Relaxed structures: SrAg8Ga4

One point defect at a time was put into SrAg8Ga4: Ga vacancy; Ag vacancy (14-fold site); Ag vacancy (10-fold site). The perfect cell has 26 atoms. Its lattice was held, and the atoms relaxed.

SrAg8Ga4 (C2/m), relaxed in r2SCAN:
{"group": "C2/m", "cell": {"a": 10.842, "b": 9.437, "c": 5.339, "beta": 119.5}, "sites": [["Ag", "4g", 0, 0.3505, 0], ["Ag", "4h", 0, 0.2207, 0.5], ["Ag", "4i", 0.1495, 0.5, 0.6486], ["Ag", "4i", 0.2214, 0, 0.7219], ["Ga", "4e", 0.25, 0.25, 0], ["Ga", "4f", 0.25, 0.25, 0.5], ["Sr", "2a", 0, 0, 0]]}

SrAg8Ga4 (C2/m), relaxed in PBEsol:
{"group": "C2/m", "cell": {"a": 10.728, "b": 9.329, "c": 5.297, "beta": 119.59}, "sites": [["Ag", "4g", 0, 0.3506, 0], ["Ag", "4h", 0, 0.2201, 0.5], ["Ag", "4i", 0.1493, 0.5, 0.6501], ["Ag", "4i", 0.2207, 0, 0.7202], ["Ga", "4e", 0.25, 0.25, 0], ["Ga", "4f", 0.25, 0.25, 0.5], ["Sr", "2a", 0, 0, 0]]}

A neutral Ga vacancy in SrAg8Ga4 (C2/m), 26-atom cell, relaxed in r2SCAN:
25
Lattice="-4.7183 -4.7183 -2.6694 4.7183 -4.7183 -2.6694 -4.7183 -4.7183 8.0083" pbc="T T T"
Ag -2.067 -9.434 -2.686
Ag 0.061 -7.323 -2.688
Ag 1.399 -4.724 -2.656
Ga -2.343 -7.058 -1.325
Ga 2.359 -2.359 -1.335
Ag -3.303 -9.448 -0.031
Ag -4.716 -6.798 -0.022
Ag 0.009 -6.133 0.023
Ag -2.588 -4.657 -0.018
Ag -0.005 -3.314 -0.006
Sr 0 0 0
Ga -2.313 -2.314 1.177
Ga -2.359 -7.077 1.335
Ga -2.406 -11.841 1.492
Ag -4.727 -8.022 2.647
Ag -4.713 -10.841 2.675
Ag -2.13 -9.498 2.687
Ag -0.002 -7.357 2.692
Sr -4.718 -4.718 2.669
Ag -1.416 -4.707 2.7
Ga -2.375 -7.097 3.994
Ga -2.359 -2.359 4.004
Ag -6.117 -9.431 5.326
Ag -4.779 -6.832 5.358
Ag -2.651 -4.721 5.355

A neutral Ga vacancy in SrAg8Ga4 (C2/m), 26-atom cell, relaxed in PBEsol:
25
Lattice="-4.6644 -4.6644 -2.6485 4.6644 -4.6644 -2.6485 -4.6644 -4.6644 7.9454" pbc="T T T"
Ag -2.038 -9.336 -2.667
Ag 0.059 -7.248 -2.674
Ag 1.382 -4.662 -2.639
Ga -2.312 -6.989 -1.318
Ga 2.332 -2.332 -1.324
Ag -3.265 -9.342 -0.025
Ag -4.663 -6.721 -0.021
Ag 0.015 -6.072 0.013
Ag -2.561 -4.616 -0.023
Ag 0.007 -3.285 -0.007
Sr 0 0 0
Ga -2.273 -2.283 1.128
Ga -2.332 -6.997 1.324
Ga -2.391 -11.71 1.52
Ag -4.68 -7.921 2.635
Sr -4.664 -4.664 2.648
Ag -4.671 -10.708 2.655
Ag -2.104 -9.377 2.672
Ag -0.001 -7.272 2.67
Ag -1.4 -4.652 2.673
Ga -2.353 -7.004 3.966
Ga -2.332 -2.332 3.973
Ag -6.047 -9.331 5.288
Ag -4.723 -6.745 5.323
Ag -2.626 -4.657 5.315

A neutral Ag vacancy (14-fold site) in SrAg8Ga4 (C2/m), 26-atom cell, relaxed in r2SCAN:
25
Lattice="-4.7183 -4.7183 -2.6694 4.7183 -4.7183 -2.6694 -4.7183 -4.7183 8.0083" pbc="T T T"
Ga -2.372 -7.065 -3.992
Ag -2.099 -9.445 -2.69
Ag -0.026 -7.323 -2.679
Sr -4.656 -4.718 -2.669
Ag 1.332 -4.718 -2.669
Ga -2.345 -7.062 -1.347
Ga 2.342 -7.072 -1.349
Ag -3.289 -9.437 0
Ag -4.713 -6.792 -0.013
Ag 0 -6.143 0.015
Ag -2.596 -4.716 -0.016
Ag -0.006 -3.308 0.008
Ga -7.066 -7.077 1.345
Ga -2.347 -7.078 1.325
Ag -4.724 -10.847 2.661
Ag -2.099 -9.428 2.69
Ag -4.719 -8.012 2.654
Ag 0.005 -7.363 2.682
Sr -4.715 -4.718 2.669
Ag -1.397 -4.718 2.669
Ga -7.063 -7.093 4.016
Ga -2.376 -7.083 4.018
Ag -4.745 -6.832 5.348
Ag -2.596 -4.721 5.355
Ga -7.091 -7.09 6.662

A neutral Ag vacancy (14-fold site) in SrAg8Ga4 (C2/m), 26-atom cell, relaxed in PBEsol:
25
Lattice="-4.6644 -4.6644 -2.6485 4.6644 -4.6644 -2.6485 -4.6644 -4.6644 7.9454" pbc="T T T"
Ga -2.341 -6.982 -3.963
Ag -2.071 -9.335 -2.669
Ag -0.022 -7.254 -2.658
Sr -4.614 -4.664 -2.648
Ag 1.29 -4.664 -2.648
Ga -2.314 -6.978 -1.336
Ga 2.318 -6.99 -1.336
Ag -3.257 -9.329 0
Ag -4.657 -6.707 -0.014
Ag 0.002 -6.07 0.018
Ag -2.572 -4.663 -0.012
Ag -0.002 -3.268 0.01
Ga -6.983 -6.994 1.333
Ga -2.318 -6.999 1.316
Ag -4.667 -10.725 2.639
Ag -4.662 -7.923 2.631
Sr -4.663 -4.664 2.648
Ag -1.38 -4.664 2.648
Ag -2.071 -9.322 2.669
Ag 0.008 -7.286 2.662
Ga -6.978 -7.015 3.984
Ga -2.347 -7.003 3.985
Ag -4.686 -6.739 5.307
Ag -2.572 -4.666 5.309
Ga -7.005 -7.011 6.611

A neutral Ag vacancy (10-fold site) in SrAg8Ga4 (C2/m), 26-atom cell, relaxed in r2SCAN:
25
Lattice="-4.7183 -4.7183 -2.6694 4.7183 -4.7183 -2.6694 -4.7183 -4.7183 8.0083" pbc="T T T"
Ag -2.136 -9.437 -2.669
Ag -0.024 -7.402 -2.681
Ag -1.4 -4.775 -2.657
Ga 2.331 -7.061 -1.362
Ga -2.367 -11.77 -1.297
Ga -2.387 -7.094 -1.307
Ag -4.743 -6.753 0.012
Ag -0.021 -6.137 -0.025
Ag -2.65 -4.718 0
Ag -0.021 -3.299 0.025
Ag -3.285 -9.389 0.138
Sr -0.023 -9.433 0.08
Ga -2.345 -11.717 1.366
Ga -2.351 -7.108 1.379
Ag -4.66 -8.038 2.644
Ag -4.66 -10.835 2.695
Ag 0.006 -7.261 2.683
Ag -1.4 -4.662 2.657
Ga -2.351 -11.765 3.96
Ga -2.345 -7.156 3.973
Ag -3.285 -9.484 5.2
Sr -0.023 -9.441 5.258
Ag -4.712 -6.894 5.326
Ag -2.6 -4.718 5.339
Ga -2.367 -7.103 6.636

A neutral Ag vacancy (10-fold site) in SrAg8Ga4 (C2/m), 26-atom cell, relaxed in PBEsol:
25
Lattice="-4.6644 -4.6644 -2.6485 4.6644 -4.6644 -2.6485 -4.6644 -4.6644 7.9454" pbc="T T T"
Ag -0.019 -7.315 -2.659
Ag -2.101 -9.329 -2.648
Ag -1.383 -4.705 -2.64
Ga -2.341 -11.644 -1.294
Ga -2.356 -7.007 -1.302
Ga 2.309 -6.986 -1.346
Ag -4.684 -6.678 0.011
Ag -0.019 -6.065 -0.018
Ag -2.617 -4.664 0
Ag -0.019 -3.264 0.018
Ag -3.252 -9.286 0.114
Sr -0.017 -9.327 0.066
Ga -2.32 -11.566 1.354
Ga -2.323 -7.047 1.365
Ag -4.619 -7.945 2.629
Ag -1.383 -4.624 2.64
Ag -4.619 -10.713 2.668
Ag 0.006 -7.197 2.662
Ga -2.323 -11.611 3.932
Ga -2.32 -7.091 3.943
Ag -3.252 -9.372 5.183
Sr -0.017 -9.33 5.231
Ag -4.658 -6.796 5.283
Ag -2.582 -4.664 5.297
Ga -2.341 -7.014 6.591
